Relaxed structures: LaGaO3

In LaGaO3, one La atom in 6 was replaced by Y or Nd. All runs used one cell of 30 atoms, in which the atoms and the lattice relaxed.

LaGaO3 (R-3c), relaxed in HISS (our DFT code):
{"group": "R-3c", "cell": {"a": 5.499, "c": 13.274}, "sites": [["Ga", "6b", 0, 0, 0], ["La", "6a", 0, 0, 0.25], ["O", "18e", 0, 0.4403, 0.25]]}

Y substituting for La in LaGaO3 (R-3c), 1 in 6, relaxed in PBEsol (our DFT code):
{"group": "P321", "cell": {"a": 5.506, "c": 13.21}, "sites": [["Ga", "2c", 0, 0, 0.2523], ["Ga", "2d", "1/3", "2/3", 0.4184], ["Ga", "2d", "1/3", "2/3", 0.9159], ["La", "1a", 0, 0, 0], ["La", "2d", "1/3", "2/3", 0.1672], ["La", "2d", "1/3", "2/3", 0.6649], ["O", "3e", 0, 0.5646, 0], ["O", "3f", 0, 0.4085, 0.5], ["O", "6g", 0.097, 0.7663, 0.3366], ["O", "6g", 0.1006, 0.3327, 0.8324], ["Y", "1b", 0, 0, 0.5]]}

Y substituting for La in LaGaO3 (R-3c), 1 in 6, relaxed in r2SCAN (VASP):
{"group": "P321", "cell": {"a": 5.523, "c": 13.29}, "sites": [["Ga", "2c", 0, 0, 0.2476], ["Ga", "2d", "1/3", "2/3", 0.0816], ["Ga", "2d", "1/3", "2/3", 0.5843], ["La", "1b", 0, 0, 0.5], ["La", "2d", "1/3", "2/3", 0.3328], ["La", "2d", "1/3", "2/3", 0.8352], ["O", "3e", 0, 0.5895, 0], ["O", "3f", 0, 0.4378, 0.5], ["O", "6g", 0.099, 0.3307, 0.1634], ["O", "6g", 0.1029, 0.7702, 0.6677], ["Y", "1a", 0, 0, 0]]}

Y substituting for La in LaGaO3 (R-3c), 1 in 6, relaxed in HISS (our DFT code):
{"group": "P321", "cell": {"a": 5.482, "c": 13.21}, "sites": [["Ga", "2c", 0, 0, 0.2524], ["Ga", "2d", "1/3", "2/3", 0.4183], ["Ga", "2d", "1/3", "2/3", 0.9159], ["La", "1a", 0, 0, 0], ["La", "2d", "1/3", "2/3", 0.1671], ["La", "2d", "1/3", "2/3", 0.6649], ["O", "3e", 0, 0.5589, 0], ["O", "3f", 0, 0.4126, 0.5], ["O", "6g", 0.1019, 0.7708, 0.3364], ["O", "6g", 0.1061, 0.3327, 0.8324], ["Y", "1b", 0, 0, 0.5]]}

Y substituting for La in LaGaO3 (R-3c), 1 in 6, relaxed in HSE06 (VASP):
{"group": "P321", "cell": {"a": 5.511, "c": 13.27}, "sites": [["Ga", "2c", 0, 0, 0.2524], ["Ga", "2d", "1/3", "2/3", 0.4183], ["Ga", "2d", "1/3", "2/3", 0.9159], ["La", "1a", 0, 0, 0], ["La", "2d", "1/3", "2/3", 0.1671], ["La", "2d", "1/3", "2/3", 0.665], ["O", "3e", 0, 0.564, 0], ["O", "3f", 0, 0.409, 0.5], ["O", "6g", 0.0976, 0.7666, 0.3364], ["O", "6g", 0.1013, 0.3327, 0.8324], ["Y", "1b", 0, 0, 0.5]]}

Nd substituting for La in LaGaO3 (R-3c), 1 in 6, spin-polarized, relaxed in PBEsol (our DFT code):
{"group": "P321", "cell": {"a": 5.515, "c": 13.242}, "sites": [["Ga", "2c", 0, 0, 0.2512], ["Ga", "2d", "1/3", "2/3", 0.4174], ["Ga", "2d", "1/3", "2/3", 0.9163], ["La", "1a", 0, 0, 0], ["La", "2d", "1/3", "2/3", 0.1669], ["La", "2d", "1/3", "2/3", 0.6658], ["Nd", "1b", 0, 0, 0.5], ["O", "3e", 0, 0.565, 0], ["O", "3f", 0, 0.424, 0.5], ["O", "6g", 0.0999, 0.7677, 0.3348], ["O", "6g", 0.1011, 0.3331, 0.8329]]}

Nd substituting for La in LaGaO3 (R-3c), 1 in 6, spin-polarized, relaxed in r2SCAN (VASP):
{"group": "P321", "cell": {"a": 5.532, "c": 13.321}, "sites": [["Ga", "2c", 0, 0, 0.2514], ["Ga", "2d", "1/3", "2/3", 0.4175], ["Ga", "2d", "1/3", "2/3", 0.9161], ["La", "1a", 0, 0, 0], ["La", "2d", "1/3", "2/3", 0.1669], ["La", "2d", "1/3", "2/3", 0.6658], ["Nd", "1b", 0, 0, 0.5], ["O", "3e", 0, 0.5626, 0], ["O", "3f", 0, 0.4268, 0.5], ["O", "6g", 0.1021, 0.7699, 0.3349], ["O", "6g", 0.1034, 0.333, 0.8328]]}

Nd substituting for La in LaGaO3 (R-3c), 1 in 6, spin-polarized, relaxed in HISS (our DFT code):
{"group": "P321", "cell": {"a": 5.493, "c": 13.242}, "sites": [["Ga", "2c", 0, 0, 0.2511], ["Ga", "2d", "1/3", "2/3", 0.4173], ["Ga", "2d", "1/3", "2/3", 0.9163], ["La", "1a", 0, 0, 0], ["La", "2d", "1/3", "2/3", 0.1669], ["La", "2d", "1/3", "2/3", 0.6658], ["Nd", "1b", 0, 0, 0.5], ["O", "3e", 0, 0.5594, 0], ["O", "3f", 0, 0.4292, 0.5], ["O", "6g", 0.105, 0.7728, 0.3348], ["O", "6g", 0.1066, 0.3331, 0.8329]]}

Nd substituting for La in LaGaO3 (R-3c), 1 in 6, spin-polarized, relaxed in HSE06 (our DFT code):
{"group": "P321", "cell": {"a": 5.519, "c": 13.291}, "sites": [["Ga", "2c", 0, 0, 0.2489], ["Ga", "2d", "1/3", "2/3", 0.0827], ["Ga", "2d", "1/3", "2/3", 0.5837], ["La", "1b", 0, 0, 0.5], ["La", "2d", "1/3", "2/3", 0.3331], ["La", "2d", "1/3", "2/3", 0.8342], ["Nd", "1a", 0, 0, 0], ["O", "3e", 0, 0.5743, 0], ["O", "3f", 0, 0.4366, 0.5], ["O", "6g", 0.1013, 0.3323, 0.1652], ["O", "6g", 0.1026, 0.7696, 0.6671]]}
